Relaxed structures from a DFT study of vanadium (V, which isn't a vacancy) on Hf's site in HfO2 (Pca21)

They can include metastable forms and reference structures, such as a clean host or a free molecule. Learned potentials proposed many of the starting structures, and made any amorphous part.

A periodic cell (Hf63O128V, charge -1, atomic moments summing to 1.9 μB), relaxed in r2SCAN:
192
Lattice="0 10.0601 10.1175 0 10.0601 -10.1175 -10.4923 10.0601 0" pbc="T T T"
O -1.218 10.268 -8.873
O -3.827 14.903 -8.855
O -6.454 15.277 -8.851
O -9.095 19.921 -8.841
O -1.927 12.934 -8.271
O -7.173 17.951 -8.299
Hf -0.178 8.916 -7.614
Hf -2.784 11.226 -7.6
Hf -5.413 13.916 -7.585
Hf -8.05 16.272 -7.577
O -1.414 10.249 -6.328
O -4.043 14.903 -6.322
O -6.668 15.273 -6.322
O -9.291 19.934 -6.32
O -0.705 7.885 -5.774
O -3.325 12.229 -5.771
O -5.951 12.917 -5.777
O -0.701 12.918 -5.769
O -8.576 17.261 -5.768
O -3.331 17.266 -5.777
O -5.955 17.946 -5.775
O -8.58 22.298 -5.779
Hf -2.441 8.882 -5.058
Hf -5.072 11.235 -5.053
Hf -2.451 13.914 -5.057
Hf -5.073 16.264 -5.054
Hf -7.701 18.948 -5.057
Hf -10.32 21.293 -5.055
Hf -7.702 13.913 -5.043
Hf -10.327 16.262 -5.04
O -1.2 5.202 -3.775
O -3.825 9.872 -3.795
O -6.447 10.241 -3.794
O -1.206 10.245 -3.794
O -9.065 14.91 -3.787
O -3.826 14.907 -3.792
O -6.447 15.279 -3.792
O -1.205 15.274 -3.789
O -9.076 19.936 -3.792
O -3.829 19.934 -3.793
O -6.455 20.307 -3.793
O -9.076 24.965 -3.79
O -1.914 17.942 -3.257
O -1.919 7.88 -3.246
O -4.54 12.235 -3.245
O -7.163 12.914 -3.246
O -1.918 12.915 -3.245
O -9.789 17.268 -3.243
O -4.543 17.266 -3.248
O -7.167 17.947 -3.247
O -9.79 22.295 -3.244
O -7.17 22.978 -3.247
Hf -0.176 3.811 -2.471
Hf -2.793 6.191 -2.518
Hf -5.424 8.886 -2.519
Hf -0.176 8.884 -2.524
Hf -8.076 11.246 -2.49
Hf -2.8 11.234 -2.526
Hf -5.427 13.914 -2.522
Hf -0.176 13.92 -2.522
Hf -8.046 16.26 -2.52
Hf -2.795 16.276 -2.517
Hf -5.421 18.947 -2.523
Hf -8.045 21.297 -2.522
O -4.041 9.874 -1.264
O -1.422 10.246 -1.266
O -6.662 10.252 -1.265
O -9.296 14.921 -1.259
O -4.046 14.903 -1.263
O -6.671 15.272 -1.261
O -1.423 15.272 -1.262
O -9.294 19.937 -1.264
O -4.063 19.937 -1.263
O -6.675 20.305 -1.263
O -9.291 24.963 -1.259
O -1.422 5.208 -1.247
O -0.712 2.822 -0.701
O -3.332 7.205 -0.718
O -5.959 7.886 -0.714
O -0.711 7.886 -0.718
O -3.332 12.235 -0.717
O -8.591 12.263 -0.745
O -5.955 12.916 -0.716
O -0.711 12.915 -0.716
O -8.581 17.272 -0.716
O -3.334 17.271 -0.718
O -5.96 17.944 -0.717
O -0.709 17.933 -0.713
O -8.58 22.296 -0.715
O -3.343 22.286 -0.714
O -5.961 22.975 -0.72
O -8.577 27.325 -0.712
Hf -2.419 3.816 0.015
Hf -5.074 6.201 0.006
Hf -7.721 8.908 0.001
Hf -2.455 8.885 0.005
Hf -5.082 11.235 0.002
Hf -7.716 13.903 0.007
Hf -2.457 13.918 0.007
Hf -10.324 16.264 0.01
Hf -5.073 16.267 0.007
Hf -7.701 18.945 0.008
Hf -2.437 18.971 0.002
Hf -10.324 21.295 0.006
Hf -5.08 21.294 0.006
Hf -7.696 23.98 0.006
Hf -10.322 26.329 0.013
V -10.262 11.234 0.07
O -1.198 5.216 1.275
O -3.836 9.875 1.264
O -1.212 10.247 1.262
O -6.464 10.251 1.261
O -9.072 14.913 1.269
O -3.828 14.907 1.267
O -6.449 15.283 1.271
O -1.208 15.275 1.269
O -9.08 19.937 1.265
O -3.841 19.929 1.262
O -6.459 20.308 1.266
O -9.076 24.961 1.27
O -4.544 7.207 1.814
O -1.92 7.883 1.808
O -9.771 12.242 1.798
O -4.543 12.236 1.81
O -7.161 12.917 1.812
O -1.919 12.915 1.81
O -9.785 17.27 1.814
O -4.542 17.264 1.818
O -7.165 17.949 1.814
O -1.916 17.952 1.816
O -9.79 22.296 1.81
O -4.54 22.292 1.811
O -7.162 22.975 1.808
O -9.793 27.324 1.815
Hf -0.165 3.842 2.531
Hf -2.797 6.194 2.533
Hf -5.43 8.887 2.534
Hf -0.178 8.886 2.534
Hf -8.063 11.234 2.52
Hf -2.802 11.236 2.538
Hf -5.423 13.919 2.534
Hf -0.175 13.918 2.541
Hf -8.042 16.266 2.539
Hf -2.794 16.272 2.537
Hf -5.417 18.949 2.535
Hf -8.042 21.296 2.534
O -1.42 5.22 3.801
O -4.046 9.875 3.794
O -6.67 10.249 3.792
O -1.422 10.243 3.787
O -9.29 14.909 3.799
O -4.043 14.905 3.796
O -6.665 15.278 3.797
O -1.423 15.276 3.801
O -9.286 19.933 3.794
O -4.036 19.932 3.793
O -6.663 20.307 3.794
O -9.294 24.965 3.8
O -0.707 7.886 4.334
O -3.332 12.238 4.34
O -5.954 12.919 4.343
O -0.713 12.909 4.332
O -8.574 17.268 4.348
O -3.331 17.264 4.343
O -5.953 17.948 4.343
O -8.575 22.298 4.327
Hf -2.447 8.885 5.071
Hf -5.075 11.236 5.066
Hf -7.699 13.917 5.064
Hf -2.444 13.914 5.076
Hf -10.323 16.273 5.075
Hf -5.075 16.266 5.068
Hf -7.696 18.955 5.076
Hf -10.318 21.293 5.061
O -1.202 10.249 6.311
O -3.829 14.904 6.322
O -6.453 15.275 6.326
O -9.079 19.936 6.332
O -9.785 22.305 6.835
O -4.549 12.236 6.868
O -1.924 12.907 6.872
O -9.792 17.271 6.881
O -4.54 17.263 6.875
O -7.164 17.945 6.874
Hf -0.172 8.918 7.626
Hf -2.789 11.224 7.605
Hf -5.416 13.915 7.597
Hf -8.053 16.273 7.599
O -1.455 10.199 8.815
O -4.043 14.902 8.852
O -6.669 15.277 8.853
O -9.281 19.945 8.877

A periodic cell (Hf63O128V, charge -2, atomic moments summing to 2.7 μB), relaxed in r2SCAN:
192
Lattice="0 10.0601 10.1175 0 10.0601 -10.1175 -10.4923 10.0601 0" pbc="T T T"
O -1.257 10.246 -8.861
O -3.842 14.908 -8.854
O -6.454 15.277 -8.858
O -9.066 19.893 -8.806
O -1.936 12.945 -8.266
O -7.161 17.939 -8.295
Hf -0.177 8.929 -7.626
Hf -2.774 11.217 -7.617
Hf -5.415 13.915 -7.591
Hf -8.051 16.274 -7.578
O -1.405 10.259 -6.323
O -4.045 14.903 -6.325
O -6.666 15.273 -6.326
O -9.285 19.921 -6.301
O -0.706 7.888 -5.771
O -3.318 12.228 -5.769
O -5.942 12.913 -5.782
O -8.571 17.256 -5.765
O -3.338 17.268 -5.787
O -5.958 17.947 -5.775
O -0.699 12.946 -5.717
O -8.539 22.271 -5.696
Hf -2.436 8.886 -5.063
Hf -5.063 11.231 -5.061
Hf -5.075 16.268 -5.056
Hf -7.707 18.949 -5.056
Hf -10.311 21.303 -5.061
Hf -7.698 13.913 -5.047
Hf -2.453 13.912 -5.048
Hf -10.325 16.263 -5.043
O -1.205 5.205 -3.784
O -3.821 9.873 -3.798
O -6.441 10.235 -3.803
O -1.203 10.251 -3.797
O -9.054 14.919 -3.799
O -3.828 14.91 -3.795
O -6.444 15.28 -3.796
O -1.201 15.271 -3.785
O -9.081 19.933 -3.785
O -3.833 19.927 -3.797
O -6.46 20.312 -3.794
O -9.075 24.969 -3.78
O -4.535 12.234 -3.251
O -7.146 12.91 -3.261
O -1.908 17.916 -3.294
O -1.918 7.888 -3.246
O -1.927 12.921 -3.229
O -9.794 17.271 -3.245
O -4.548 17.268 -3.248
O -7.175 17.949 -3.248
O -9.8 22.288 -3.225
O -7.174 22.988 -3.228
Hf -0.186 3.801 -2.467
Hf -2.794 6.197 -2.524
Hf -5.419 8.887 -2.525
Hf -0.173 8.89 -2.526
Hf -8.078 11.233 -2.493
Hf -2.795 11.232 -2.528
Hf -5.422 13.913 -2.524
Hf -0.178 13.918 -2.52
Hf -8.05 16.261 -2.526
Hf -2.792 16.275 -2.525
Hf -5.433 18.947 -2.525
Hf -8.051 21.298 -2.526
O -1.546 20.165 -1.37
O -1.425 5.251 -1.257
O -4.034 9.874 -1.27
O -1.419 10.249 -1.27
O -6.628 10.27 -1.268
O -9.291 14.929 -1.268
O -4.04 14.902 -1.264
O -6.666 15.28 -1.27
O -1.423 15.271 -1.263
O -9.3 19.939 -1.264
O -4.11 19.948 -1.263
O -6.694 20.304 -1.264
O -9.292 24.957 -1.258
O -8.532 12.281 -0.773
O -0.729 2.884 -0.727
O -3.336 7.214 -0.724
O -5.959 7.89 -0.727
O -0.708 7.896 -0.714
O -3.324 12.228 -0.718
O -5.923 12.936 -0.709
O -0.707 12.918 -0.712
O -8.587 17.273 -0.72
O -3.34 17.267 -0.729
O -5.965 17.942 -0.716
O -0.704 17.919 -0.709
O -8.578 22.295 -0.712
O -3.348 22.284 -0.716
O -5.962 22.98 -0.722
O -8.558 27.293 -0.686
Hf -2.409 3.82 0.005
Hf -5.075 6.207 -0.001
Hf -7.726 8.92 -0.01
Hf -2.455 8.889 0.002
Hf -5.08 11.237 0
Hf -7.705 13.911 -0.001
Hf -2.454 13.914 0.002
Hf -10.331 16.259 0.003
Hf -5.074 16.264 0.001
Hf -7.709 18.942 0.002
Hf -2.445 18.967 0.006
Hf -10.325 21.297 0.001
Hf -5.09 21.298 0.005
Hf -7.701 23.984 0.004
Hf -10.317 26.329 0.02
V -10.161 11.321 0.196
O -1.214 5.233 1.27
O -3.834 9.876 1.259
O -6.453 10.246 1.256
O -1.21 10.249 1.255
O -9.082 14.901 1.269
O -3.828 14.905 1.261
O -6.45 15.291 1.272
O -1.21 15.268 1.267
O -9.084 19.935 1.256
O -3.862 19.921 1.259
O -6.466 20.305 1.263
O -9.074 24.954 1.275
O -4.54 7.208 1.805
O -1.923 7.888 1.804
O -4.543 12.237 1.814
O -7.16 12.918 1.807
O -1.922 12.912 1.808
O -9.786 17.267 1.81
O -4.542 17.262 1.813
O -7.169 17.949 1.814
O -1.912 17.93 1.821
O -9.79 22.292 1.808
O -4.541 22.289 1.812
O -7.16 22.972 1.8
O -9.796 27.314 1.826
O -9.783 12.244 2.035
Hf -2.798 6.196 2.525
Hf -5.433 8.886 2.526
Hf -0.178 8.886 2.524
Hf -8.06 11.235 2.54
Hf -2.804 11.233 2.532
Hf -5.426 13.919 2.531
Hf -0.174 13.914 2.535
Hf -8.048 16.263 2.537
Hf -2.795 16.265 2.538
Hf -5.42 18.947 2.531
Hf -8.043 21.295 2.526
Hf -0.185 3.866 2.562
O -1.43 5.23 3.81
O -4.047 9.875 3.788
O -6.66 10.243 3.796
O -1.42 10.241 3.774
O -9.285 14.913 3.813
O -4.046 14.903 3.793
O -6.667 15.279 3.796
O -1.42 15.275 3.798
O -9.284 19.934 3.774
O -4.029 19.927 3.785
O -6.659 20.311 3.787
O -9.3 24.963 3.798
O -0.702 7.886 4.322
O -3.333 12.232 4.337
O -5.951 12.921 4.341
O -0.714 12.91 4.324
O -8.573 17.27 4.348
O -3.327 17.263 4.345
O -5.948 17.945 4.338
O -8.571 22.301 4.315
Hf -2.443 8.882 5.063
Hf -5.077 11.234 5.061
Hf -7.695 13.921 5.08
Hf -2.446 13.911 5.07
Hf -10.323 16.281 5.085
Hf -5.073 16.265 5.063
Hf -7.693 18.957 5.066
Hf -10.317 21.289 5.051
O -1.201 10.25 6.29
O -3.829 14.905 6.319
O -6.448 15.279 6.324
O -9.081 19.948 6.29
O -9.78 22.307 6.824
O -4.563 12.237 6.86
O -1.933 12.907 6.857
O -9.787 17.27 6.886
O -4.541 17.265 6.866
O -7.165 17.946 6.867
Hf -0.171 8.931 7.637
Hf -2.799 11.219 7.6
Hf -5.416 13.918 7.593
Hf -8.049 16.279 7.609
O -4.043 14.907 8.845
O -9.204 19.852 8.811
O -6.663 15.275 8.852

A periodic cell (Hf63O128V, atomic moments summing to 1 μB), relaxed in r2SCAN:
192
Lattice="0 10.0601 10.1175 0 10.0601 -10.1175 -10.4923 10.0601 0" pbc="T T T"
O -1.163 10.298 -8.944
O -3.829 14.901 -8.853
O -6.453 15.275 -8.845
O -9.062 19.985 -8.848
O -1.931 12.945 -8.262
O -7.17 17.956 -8.301
Hf -0.174 8.945 -7.644
Hf -2.78 11.231 -7.605
Hf -5.429 13.911 -7.572
Hf -8.048 16.27 -7.576
O -1.408 10.254 -6.354
O -4.048 14.903 -6.323
O -6.673 15.27 -6.316
O -9.282 19.934 -6.327
O -0.706 7.898 -5.791
O -3.331 12.226 -5.777
O -5.957 12.913 -5.765
O -0.705 12.915 -5.767
O -8.577 17.258 -5.766
O -3.34 17.266 -5.785
O -5.96 17.943 -5.777
O -8.583 22.302 -5.779
Hf -2.443 8.886 -5.068
Hf -5.07 11.225 -5.05
Hf -10.333 16.287 -5.061
Hf -7.703 18.946 -5.054
Hf -10.321 21.289 -5.057
Hf -7.704 13.907 -5.043
Hf -2.458 13.905 -5.05
Hf -5.08 16.263 -5.049
O -1.199 5.212 -3.783
O -3.832 9.864 -3.795
O -6.455 10.247 -3.784
O -1.212 10.237 -3.808
O -9.094 14.889 -3.781
O -3.835 14.901 -3.793
O -6.462 15.269 -3.79
O -1.208 15.259 -3.79
O -9.086 19.927 -3.793
O -3.838 19.92 -3.796
O -6.464 20.303 -3.79
O -9.079 24.962 -3.784
O -1.921 7.866 -3.261
O -1.91 17.915 -3.292
O -4.546 12.23 -3.244
O -7.181 12.915 -3.222
O -1.924 12.905 -3.245
O -9.793 17.254 -3.243
O -4.553 17.259 -3.246
O -7.179 17.935 -3.249
O -9.797 22.285 -3.246
O -7.177 22.974 -3.245
Hf -0.155 3.856 -2.558
Hf -2.794 6.188 -2.504
Hf -5.426 8.878 -2.519
Hf -0.187 8.875 -2.529
Hf -8.065 11.227 -2.498
Hf -2.805 11.227 -2.526
Hf -5.427 13.909 -2.519
Hf -0.18 13.909 -2.518
Hf -8.046 16.261 -2.524
Hf -2.797 16.266 -2.525
Hf -5.435 18.943 -2.52
Hf -8.053 21.291 -2.52
O -1.571 20.16 -1.382
O -4.054 9.87 -1.261
O -6.686 10.233 -1.258
O -1.429 10.226 -1.273
O -4.051 14.896 -1.258
O -6.668 15.277 -1.26
O -1.43 15.264 -1.26
O -9.311 19.921 -1.259
O -4.124 19.957 -1.26
O -6.706 20.295 -1.256
O -9.296 24.968 -1.255
O -1.418 5.084 -1.246
O -9.299 14.857 -1.244
O -3.325 7.184 -0.712
O -0.729 7.838 -0.742
O -5.956 7.889 -0.709
O -3.334 12.228 -0.716
O -5.962 12.907 -0.713
O -0.716 12.907 -0.714
O -8.584 17.243 -0.719
O -3.345 17.274 -0.736
O -5.974 17.936 -0.716
O -0.719 17.917 -0.714
O -8.587 22.296 -0.716
O -3.322 22.291 -0.713
O -5.964 22.975 -0.722
O -8.586 27.353 -0.733
O -0.644 2.632 -0.612
O -8.557 12.209 -0.637
Hf -5.091 6.207 0.005
Hf -7.721 8.901 0.022
Hf -2.456 8.877 0.005
Hf -5.075 11.233 0.014
Hf -7.679 13.933 0.031
Hf -2.458 13.913 0.01
Hf -10.318 16.252 0.018
Hf -5.067 16.269 0.004
Hf -7.711 18.934 0.01
Hf -2.454 18.968 -0.003
Hf -10.325 21.292 0.007
Hf -5.099 21.295 0.011
Hf -7.705 23.978 0.011
Hf -10.324 26.331 0.012
Hf -2.49 3.827 0.057
V -10.162 11.384 0.088
O -1.2 5.21 1.271
O -3.827 9.871 1.264
O -1.209 10.238 1.253
O -6.444 10.251 1.275
O -9.071 14.908 1.28
O -3.822 14.914 1.273
O -6.447 15.278 1.27
O -1.205 15.283 1.275
O -9.079 19.934 1.272
O -3.832 19.943 1.263
O -6.456 20.3 1.27
O -9.076 24.968 1.276
O -4.544 7.201 1.811
O -1.916 7.88 1.805
O -9.775 12.244 1.809
O -4.536 12.24 1.812
O -7.153 12.929 1.829
O -1.916 12.916 1.818
O -9.785 17.268 1.802
O -4.534 17.272 1.809
O -7.164 17.944 1.819
O -1.911 17.973 1.824
O -9.79 22.292 1.817
O -4.535 22.306 1.805
O -7.164 22.969 1.812
O -9.774 27.353 1.799
Hf -2.799 6.209 2.544
Hf -5.416 8.882 2.538
Hf -0.174 8.887 2.533
Hf -8.025 11.24 2.546
Hf -2.797 11.231 2.536
Hf -5.409 13.922 2.547
Hf -0.173 13.915 2.544
Hf -2.788 16.282 2.541
Hf -5.416 18.947 2.541
Hf -8.044 21.292 2.54
Hf -0.175 3.863 2.559
Hf -8.044 16.273 2.553
O -1.425 5.214 3.8
O -4.042 9.878 3.791
O -6.661 10.247 3.8
O -1.412 10.247 3.777
O -9.294 14.915 3.809
O -4.039 14.906 3.806
O -6.663 15.279 3.8
O -1.424 15.275 3.805
O -9.285 19.928 3.807
O -4.032 19.93 3.79
O -6.659 20.307 3.798
O -9.297 24.971 3.804
O -0.711 7.879 4.319
O -3.329 12.232 4.348
O -5.957 12.914 4.344
O -3.332 17.267 4.344
O -5.951 17.946 4.348
O -8.576 22.294 4.339
O -0.707 12.917 4.357
O -8.578 17.27 4.351
Hf -2.445 8.885 5.06
Hf -5.08 11.23 5.069
Hf -7.7 13.921 5.072
Hf -2.454 13.912 5.075
Hf -10.329 16.279 5.089
Hf -5.07 16.267 5.074
Hf -7.694 18.952 5.076
Hf -10.32 21.288 5.067
O -1.205 10.247 6.291
O -3.821 14.903 6.336
O -6.452 15.272 6.326
O -9.073 19.926 6.357
O -4.556 12.24 6.86
O -1.904 12.912 6.901
O -9.794 17.268 6.88
O -4.536 17.25 6.889
O -7.156 17.937 6.866
O -9.781 22.298 6.868
Hf -0.202 8.916 7.639
Hf -2.811 11.216 7.589
Hf -5.428 13.913 7.597
Hf -8.058 16.272 7.598
O -4.059 14.9 8.863
O -6.678 15.279 8.859
O -9.368 20.027 8.913

A periodic cell (Hf31O64V, charge +1), relaxed in HSE06:
96
Lattice="10.4923 0 0 5.2462 -10.0601 0 5.2462 0 -10.1175" pbc="T T T"
Hf 15.904 -8.873 -10.092
Hf 13.296 -6.192 -10.085
Hf 10.669 -3.875 -10.11
Hf 15.895 -3.848 -10.114
Hf 8.037 -1.197 -10.06
V 10.797 -8.775 -9.98
Hf 18.46 -6.214 -10.044
O 19.982 -9.789 -9.05
O 14.594 -9.894 -8.844
O 11.913 -5.215 -8.821
O 17.154 -5.205 -8.835
O 9.292 -4.844 -8.842
O 14.531 -4.829 -8.835
O 6.739 -0.159 -8.816
O 11.985 -0.138 -8.831
O 11.205 -7.9 -8.439
O 11.241 -2.832 -8.354
O 16.466 -7.845 -8.319
O 8.597 -7.176 -8.284
O 13.835 -7.2 -8.298
O 5.989 -2.835 -8.329
O 8.618 -2.179 -8.301
O 13.859 -2.114 -8.308
Hf 13.007 -8.901 -7.57
Hf 18.199 -8.835 -7.561
Hf 10.329 -6.161 -7.551
Hf 15.564 -6.19 -7.551
Hf 7.708 -3.842 -7.563
Hf 12.964 -3.814 -7.568
Hf 10.372 -1.177 -7.564
Hf 5.123 -1.131 -7.64
O 9.105 -9.858 -6.398
O 14.351 -9.872 -6.33
O 6.456 -5.202 -6.31
O 11.705 -5.185 -6.301
O 9.091 -4.848 -6.321
O 14.319 -4.835 -6.305
O 6.479 -0.175 -6.323
O 11.721 -0.172 -6.286
O 7.157 -7.878 -5.781
O 12.385 -7.858 -5.832
O 9.779 -7.209 -5.795
O 15.025 -7.205 -5.767
O 7.164 -2.856 -5.781
O 12.403 -2.827 -5.792
O 9.792 -2.175 -5.799
O 4.548 -2.144 -5.808
Hf 10.66 -8.894 -5.062
Hf 5.404 -3.818 -5.057
Hf 8.048 -1.172 -5.056
Hf 13.299 -1.154 -5.059
Hf 15.907 -8.886 -5.031
Hf 8.042 -6.203 -5.046
Hf 13.276 -6.202 -5.041
Hf 10.669 -3.829 -5.016
O 9.263 -9.863 -3.809
O 14.521 -9.873 -3.826
O 6.644 -5.222 -3.786
O 11.914 -5.216 -3.772
O 9.278 -4.865 -3.794
O 14.532 -4.838 -3.785
O 6.64 -0.205 -3.796
O 11.904 -0.202 -3.713
O 5.956 -7.874 -3.252
O 11.183 -7.876 -3.283
O 3.33 -2.202 -3.292
O 8.599 -2.214 -3.301
O 8.549 -7.208 -3.229
O 13.841 -7.213 -3.229
O 5.954 -2.862 -3.249
O 11.202 -2.867 -3.222
Hf 5.097 -6.182 -2.59
Hf 7.657 -8.869 -2.468
Hf 12.916 -8.903 -2.541
Hf 10.315 -6.209 -2.521
Hf 7.705 -3.855 -2.533
Hf 12.941 -3.86 -2.507
Hf 5.039 -1.186 -2.53
Hf 10.275 -1.148 -2.484
O 8.86 -0.006 -1.407
O 8.981 -9.939 -1.26
O 9.066 -4.852 -1.256
O 6.437 -5.281 -1.241
O 11.683 -5.215 -1.24
O 3.83 -5.024 -1.239
O 6.335 -0.171 -1.243
O 6.233 -10.053 -1.122
O 4.499 -2.25 -0.756
O 12.43 -7.882 -0.728
O 9.766 -7.225 -0.738
O 7.149 -2.875 -0.748
O 1.9 -2.829 -0.744
O 9.768 -2.205 -0.725
O 7.169 -7.926 -0.598
O 4.648 -7.572 -0.606
Hf 8.016 -1.19 -0.017

A periodic cell (Hf31O64V, net moment 1 μB), relaxed in HSE06:
96
Lattice="10.4923 0 0 5.2462 -10.0601 0 5.2462 0 -10.1175" pbc="T T T"
Hf 15.895 -8.883 -10.11
Hf 13.296 -6.185 -10.085
Hf 18.508 -6.236 -10.063
Hf 10.667 -3.859 -10.109
Hf 15.907 -3.853 -10.11
Hf 8.004 -1.163 -10.101
V 10.828 -8.726 -10.025
O 19.833 -9.812 -8.956
O 14.536 -9.872 -8.859
O 11.916 -0.175 -8.854
O 6.667 -0.122 -8.858
O 11.921 -5.201 -8.829
O 17.168 -5.212 -8.841
O 9.294 -4.839 -8.843
O 14.541 -4.838 -8.837
O 11.213 -7.875 -8.325
O 16.464 -7.872 -8.322
O 8.575 -7.167 -8.261
O 13.842 -7.193 -8.292
O 5.974 -2.826 -8.329
O 11.214 -2.844 -8.329
O 8.579 -2.157 -8.311
O 13.836 -2.143 -8.305
Hf 12.965 -8.878 -7.576
Hf 18.223 -8.884 -7.612
Hf 10.33 -6.184 -7.56
Hf 15.58 -6.204 -7.561
Hf 7.706 -3.839 -7.57
Hf 12.958 -3.829 -7.566
Hf 10.337 -1.167 -7.591
Hf 5.084 -1.114 -7.648
O 9.102 -9.86 -6.356
O 14.349 -9.866 -6.339
O 6.457 -5.205 -6.311
O 11.705 -5.204 -6.301
O 9.08 -4.842 -6.312
O 14.323 -4.842 -6.308
O 6.472 -0.182 -6.335
O 11.728 -0.191 -6.323
O 7.174 -7.893 -5.789
O 12.411 -7.883 -5.779
O 9.794 -7.198 -5.766
O 15.04 -7.201 -5.764
O 7.165 -2.858 -5.777
O 12.407 -2.85 -5.775
O 4.543 -2.156 -5.803
O 9.792 -2.175 -5.805
Hf 10.664 -8.894 -5.055
Hf 15.923 -8.895 -5.059
Hf 5.41 -3.828 -5.058
Hf 8.053 -1.17 -5.063
Hf 13.299 -1.168 -5.063
Hf 8.04 -6.215 -5.045
Hf 13.287 -6.205 -5.036
Hf 10.66 -3.839 -5.024
O 9.269 -9.873 -3.799
O 14.532 -9.873 -3.83
O 6.647 -5.228 -3.779
O 11.915 -5.221 -3.774
O 9.282 -4.863 -3.785
O 14.541 -4.849 -3.781
O 6.651 -0.204 -3.8
O 11.905 -0.2 -3.765
O 5.956 -7.887 -3.256
O 11.183 -7.889 -3.261
O 3.327 -2.196 -3.273
O 8.591 -2.21 -3.299
O 8.553 -7.209 -3.224
O 13.838 -7.208 -3.218
O 5.948 -2.865 -3.247
O 11.199 -2.868 -3.225
Hf 5.097 -6.204 -2.552
Hf 7.664 -8.895 -2.498
Hf 12.932 -8.905 -2.533
Hf 10.316 -6.214 -2.518
Hf 7.702 -3.851 -2.527
Hf 12.941 -3.866 -2.506
Hf 5.052 -1.185 -2.524
Hf 10.296 -1.147 -2.489
O 14.167 -10.03 -1.388
O 9.021 -9.905 -1.264
O 9.068 -4.848 -1.254
O 6.37 -0.172 -1.259
O 6.444 -5.266 -1.238
O 11.692 -5.226 -1.243
O 3.834 -4.972 -1.245
O 1.1 -0.083 -1.19
O 12.422 -7.893 -0.719
O 9.77 -7.211 -0.723
O 7.15 -2.863 -0.74
O 1.913 -2.849 -0.733
O 4.503 -2.216 -0.741
O 9.777 -2.204 -0.72
O 7.168 -7.92 -0.628
O 4.619 -7.45 -0.602
Hf 8.038 -1.161 -0.009

A periodic cell (Hf31O64V, charge -1, net moment 2 μB), relaxed in HSE06:
96
Lattice="10.4923 0 0 5.2462 -10.0601 0 5.2462 0 -10.1175" pbc="T T T"
Hf 15.9 -8.888 -10.116
Hf 13.262 -6.221 -10.109
Hf 18.571 -6.245 -10.102
Hf 15.914 -3.868 -10.106
Hf 10.661 -3.842 -10.106
V 10.723 -8.876 -10.042
O 14.506 -9.869 -8.859
O 19.773 -9.843 -8.88
O 11.889 -0.194 -8.857
O 11.913 -5.205 -8.845
O 17.157 -5.225 -8.848
O 9.293 -4.842 -8.839
O 14.53 -4.84 -8.841
O 6.633 -0.189 -8.845
O 11.215 -7.878 -8.339
O 16.446 -7.896 -8.309
O 8.568 -7.181 -8.271
O 13.828 -7.203 -8.309
O 5.951 -2.86 -8.305
O 11.201 -2.856 -8.298
O 8.57 -2.168 -8.307
O 13.825 -2.159 -8.302
Hf 12.92 -8.883 -7.597
Hf 18.21 -8.897 -7.607
Hf 10.336 -6.216 -7.585
Hf 15.575 -6.205 -7.586
Hf 7.698 -3.857 -7.581
Hf 12.952 -3.848 -7.576
Hf 10.314 -1.171 -7.59
Hf 5.077 -1.143 -7.615
O 9.087 -9.871 -6.328
O 14.328 -9.873 -6.334
O 6.455 -5.219 -6.315
O 11.706 -5.213 -6.317
O 9.08 -4.843 -6.312
O 14.328 -4.843 -6.312
O 6.458 -0.185 -6.317
O 11.715 -0.194 -6.329
O 7.173 -7.893 -5.789
O 12.409 -7.883 -5.785
O 9.797 -7.2 -5.772
O 15.035 -7.206 -5.786
O 7.169 -2.863 -5.771
O 12.416 -2.861 -5.768
O 4.545 -2.169 -5.777
O 9.793 -2.17 -5.785
Hf 15.918 -8.891 -5.068
Hf 8.048 -1.176 -5.053
Hf 10.667 -8.886 -5.045
Hf 8.041 -6.209 -5.045
Hf 13.296 -6.207 -5.045
Hf 5.418 -3.855 -5.039
Hf 10.665 -3.851 -5.042
Hf 13.297 -1.175 -5.05
O 9.287 -9.882 -3.796
O 14.538 -9.872 -3.808
O 6.676 -5.209 -3.783
O 11.912 -5.219 -3.79
O 14.541 -4.859 -3.772
O 9.293 -4.848 -3.784
O 6.669 -0.187 -3.79
O 11.905 -0.189 -3.786
O 5.956 -7.878 -3.288
O 8.585 -2.176 -3.258
O 11.199 -7.891 -3.247
O 8.577 -7.21 -3.247
O 13.82 -7.21 -3.247
O 5.954 -2.852 -3.244
O 11.2 -2.859 -3.236
O 3.331 -2.18 -3.248
Hf 7.662 -8.876 -2.49
Hf 12.962 -8.899 -2.51
Hf 5.077 -6.247 -2.469
Hf 10.321 -6.211 -2.519
Hf 12.944 -3.863 -2.514
Hf 7.703 -3.849 -2.516
Hf 5.071 -1.172 -2.519
Hf 10.33 -1.147 -2.494
O 9.073 -9.871 -1.264
O 14.301 -9.917 -1.299
O 6.45 -5.199 -1.253
O 11.704 -5.226 -1.261
O 9.071 -4.854 -1.255
O 6.44 -0.184 -1.262
O 3.831 -4.855 -1.246
O 1.203 -0.164 -1.23
O 7.132 -7.864 -0.743
O 12.397 -7.898 -0.712
O 4.537 -7.25 -0.702
O 9.778 -7.205 -0.717
O 1.916 -2.863 -0.717
O 7.16 -2.845 -0.716
O 4.526 -2.168 -0.717
O 9.786 -2.192 -0.715
Hf 2.757 -1.155 -0.001
Hf 8.061 -1.147 0
